Relaxed structures: W2Pt3Pd

Films of W2Pt3Pd with (110) faces were cut to different thicknesses. Each has the bulk's composition, and bare surfaces. Indices refer to the conventional cell of the ordered crystal (Pmm2). The in-plane lattice was held at the bulk's, and all atoms relaxed.

W2Pt3Pd (Pmm2), relaxed in PBEsol:
{"group": "Pmm2", "cell": {"a": 2.76, "b": 3.928, "c": 8.234}, "sites": [["Pd", "1a", 0, 0, 0.6652], ["Pt", "1a", 0, 0, 0.3395], ["Pt", "1d", 0.5, 0.5, 0.1624], ["Pt", "1d", 0.5, 0.5, 0.8332], ["W", "1a", 0, 0, 0.9996], ["W", "1d", 0.5, 0.5, 0.4992]]}

The (110) surface of W2Pt3Pd (Pmm2), 4.5 Å film, relaxed in r2SCAN:
12
Lattice="8.272 0 0 0 4.8232 0 0 0 15.2581" pbc="T T F"
Pd 2.766 3.245 6.442
Pt 6.914 0.842 6.458
Pt 1.387 0.862 6.522
Pt 5.487 3.26 6.481
W 8.248 3.187 6.649
W 4.156 0.781 6.659
W 8.248 1.676 8.609
W 4.156 4.082 8.599
Pt 1.387 4.001 8.736
Pd 2.766 1.618 8.816
Pt 5.487 1.603 8.777
Pt 6.914 4.021 8.8

The (110) surface of W2Pt3Pd (Pmm2), 4.5 Å film, relaxed in PBEsol:
12
Lattice="8.2343 0 0 0 4.8003 0 0 0 15.2581" pbc="T T F"
Pt 1.382 0.85 6.53
Pt 6.879 0.833 6.478
Pd 2.752 3.223 6.457
Pt 5.467 3.239 6.497
W 8.217 3.177 6.642
W 4.13 0.781 6.653
W 8.217 1.663 8.616
W 4.13 4.059 8.605
Pt 1.382 3.99 8.729
Pd 2.752 1.617 8.801
Pt 5.467 1.601 8.761
Pt 6.879 4.007 8.78

The (110) surface of W2Pt3Pd (Pmm2), 6.8 Å film, relaxed in r2SCAN:
18
Lattice="8.272 0 0 0 4.8232 0 0 0 17.5163" pbc="T T F"
Pd 2.761 3.326 6.443
Pt 1.383 0.924 6.507
Pt 6.913 0.936 6.476
Pt 5.484 3.343 6.49
W 4.171 0.838 6.621
W 8.266 3.249 6.617
Pd 2.764 1.634 8.758
Pt 5.446 1.634 8.758
W 8.267 1.634 8.758
Pt 1.379 4.046 8.758
W 4.13 4.046 8.758
Pt 6.932 4.046 8.758
W 8.266 0.019 10.899
W 4.171 2.431 10.896
Pt 1.383 2.345 11.009
Pt 6.913 2.332 11.04
Pt 5.484 4.749 11.026
Pd 2.761 4.766 11.073

The (110) surface of W2Pt3Pd (Pmm2), 6.8 Å film, relaxed in PBEsol:
18
Lattice="8.2343 0 0 0 4.8003 0 0 0 17.5163" pbc="T T F"
Pt 1.377 0.908 6.522
Pt 6.88 0.916 6.496
Pd 2.75 3.3 6.465
Pt 5.462 3.311 6.508
W 4.146 0.83 6.619
W 8.23 3.232 6.616
Pd 2.757 1.627 8.758
Pt 5.423 1.627 8.758
W 8.231 1.627 8.758
Pt 1.368 4.027 8.758
W 4.108 4.027 8.758
Pt 6.9 4.027 8.758
W 8.23 0.021 10.901
W 4.146 2.423 10.897
Pt 1.377 2.345 10.994
Pt 6.88 2.337 11.021
Pt 5.462 4.742 11.008
Pd 2.75 4.754 11.051

The (110) surface of W2Pt3Pd (Pmm2), 9.0 Å film, relaxed in r2SCAN:
24
Lattice="8.272 0 0 0 4.8232 0 0 0 19.7744" pbc="T T F"
Pd 2.757 3.308 6.418
Pt 1.397 0.913 6.502
Pt 6.907 0.911 6.483
Pt 5.497 3.327 6.48
W 4.159 0.839 6.597
W 8.259 3.241 6.605
W 4.135 4.129 8.637
W 0 1.705 8.669
Pt 1.388 4.09 8.739
Pd 2.765 1.703 8.768
Pt 5.45 1.699 8.771
Pt 6.931 4.108 8.774
Pt 1.388 2.407 11.036
Pt 6.931 2.389 11
Pd 2.765 4.795 11.006
Pt 5.45 4.799 11.004
W 4.135 2.369 11.137
W 0 4.792 11.106
W 4.159 0.836 13.177
W 8.259 3.256 13.169
Pt 1.397 0.761 13.272
Pt 6.907 0.763 13.292
Pt 5.497 3.17 13.295
Pd 2.757 3.189 13.356

The (110) surface of W2Pt3Pd (Pmm2), 9.0 Å film, relaxed in PBEsol:
24
Lattice="8.2343 0 0 0 4.8003 0 0 0 19.7744" pbc="T T F"
Pt 1.388 0.886 6.528
Pt 6.876 0.885 6.51
Pd 2.746 3.272 6.453
Pt 5.473 3.288 6.507
W 4.136 0.827 6.606
W 8.225 3.224 6.613
W 0.002 1.666 8.696
Pt 1.378 4.052 8.75
W 4.114 4.079 8.661
Pd 2.755 1.673 8.774
Pt 5.429 1.668 8.776
Pt 6.897 4.066 8.776
Pt 1.378 2.415 11.025
Pt 6.897 2.401 10.999
Pd 2.755 4.793 11.001
Pt 5.429 4.798 10.998
W 0.002 0 11.079
W 4.114 2.388 11.113
Pt 1.388 0.78 13.246
W 4.136 0.84 13.168
W 8.225 3.242 13.162
Pt 6.876 0.781 13.265
Pd 2.746 3.195 13.322
Pt 5.473 3.179 13.267
